Relaxed structures: Pb3SnS2Se2

One point defect at a time was put into Pb3SnS2Se2: S vacancy (site 1 of 2); Pb vacancy (site 2 of 3). The perfect cell has 32 atoms. Its lattice was held, and the atoms relaxed.

Pb3SnS2Se2 (Pmm2), relaxed in PBEsol:
{"group": "Pmm2", "cell": {"a": 4.201, "b": 5.992, "c": 8.432}, "sites": [["Pb", "1a", 0, 0, 0.9931], ["Pb", "1d", 0.5, 0.5, 0.2597], ["Pb", "1d", 0.5, 0.5, 0.7418], ["S", "1b", 0, 0.5, 0.5016], ["S", "1c", 0.5, 0, 0.7403], ["Se", "1b", 0, 0.5, 0.9997], ["Se", "1c", 0.5, 0, 0.2551], ["Sn", "1a", 0, 0, 0.5087]]}

A neutral S vacancy (site 1 of 2) in Pb3SnS2Se2 (Pmm2), 32-atom cell, relaxed in r2SCAN:
{"group": "Fmm2", "cell": {"a": 12.137, "b": 17.005, "c": 17.219}, "sites": [["Pb", "8b", 0.25, 0.25, 0.2573], ["Pb", "8c", 0, 0.1064, 0.1101], ["Pb", "8c", 0, 0.1266, 0.8791], ["Pb", "8c", 0, 0.1273, 0.6217], ["Pb", "8c", 0, 0.1277, 0.38], ["Pb", "8d", 0.2485, 0, 0.7537], ["S", "4a", 0, 0, 0.5027], ["S", "8c", 0, 0.2498, 0.4942], ["S", "16e", 0.2489, 0.1339, 0.3773], ["Se", "4a", 0, 0, 0.2452], ["Se", "4a", 0, 0, 0.7462], ["Se", "8c", 0, 0.2436, 0.758], ["Se", "16e", 0.2497, 0.1189, 0.1231], ["Sn", "8b", 0.25, 0.25, 0.4871], ["Sn", "8d", 0.2444, 0, 0.5111]]}

A neutral S vacancy (site 1 of 2) in Pb3SnS2Se2 (Pmm2), 32-atom cell, relaxed in PBEsol:
{"group": "Fmm2", "cell": {"a": 11.984, "b": 16.804, "c": 16.864}, "sites": [["Pb", "8b", 0.25, 0.25, 0.2538], ["Pb", "8c", 0, 0.1184, 0.1136], ["Pb", "8c", 0, 0.1228, 0.8825], ["Pb", "8c", 0, 0.1258, 0.6211], ["Pb", "8c", 0, 0.1259, 0.3783], ["Pb", "8d", 0.2498, 0, 0.7538], ["S", "4a", 0, 0, 0.4994], ["S", "8c", 0, 0.2499, 0.9993], ["S", "16e", 0.2494, 0.1258, 0.3799], ["Se", "4a", 0, 0, 0.249], ["Se", "4a", 0, 0, 0.7509], ["Se", "8c", 0, 0.2488, 0.7515], ["Se", "16e", 0.2497, 0.1244, 0.1225], ["Sn", "8b", 0.25, 0.25, 0.4953], ["Sn", "8d", 0.2472, 0, 0.4968]]}

A neutral Pb vacancy (site 2 of 3) in Pb3SnS2Se2 (Pmm2), 32-atom cell, relaxed in r2SCAN:
{"group": "Fmm2", "cell": {"a": 12.137, "b": 17.005, "c": 17.219}, "sites": [["Pb", "4a", 0, 0, 0.006], ["Pb", "4a", 0, 0, 0.5051], ["Pb", "4a", 0, 0, 0.7434], ["Pb", "8c", 0, 0.2464, 0.5031], ["Pb", "8c", 0, 0.2477, 0.2474], ["Pb", "16e", 0.2465, 0.1278, 0.383], ["S", "8b", 0.25, 0.25, 0.4941], ["S", "8c", 0, 0.1242, 0.6238], ["S", "8c", 0, 0.1253, 0.1224], ["S", "8d", 0.2487, 0, 0.0069], ["Se", "8b", 0.25, 0.25, 0.2445], ["Se", "8c", 0, 0.1248, 0.3749], ["Se", "8c", 0, 0.1252, 0.8738], ["Se", "8d", 0.2461, 0, 0.2374], ["Sn", "16e", 0.2357, 0.1177, 0.1279]]}

A neutral Pb vacancy (site 2 of 3) in Pb3SnS2Se2 (Pmm2), 32-atom cell, relaxed in PBEsol:
{"group": "Fmm2", "cell": {"a": 11.984, "b": 16.804, "c": 16.864}, "sites": [["Pb", "4a", 0, 0, 0.0076], ["Pb", "4a", 0, 0, 0.5033], ["Pb", "4a", 0, 0, 0.7446], ["Pb", "8c", 0, 0.2467, 0.2463], ["Pb", "8c", 0, 0.2475, 0.5028], ["Pb", "16e", 0.2469, 0.1251, 0.38], ["S", "8b", 0.25, 0.25, 0.002], ["S", "8c", 0, 0.1251, 0.6246], ["S", "8c", 0, 0.126, 0.1231], ["S", "8d", 0.2494, 0, 0.0054], ["Se", "8b", 0.25, 0.25, 0.245], ["Se", "8c", 0, 0.1228, 0.3738], ["Se", "8c", 0, 0.1249, 0.8745], ["Se", "8d", 0.2468, 0, 0.2424], ["Sn", "16e", 0.2408, 0.1212, 0.125]]}
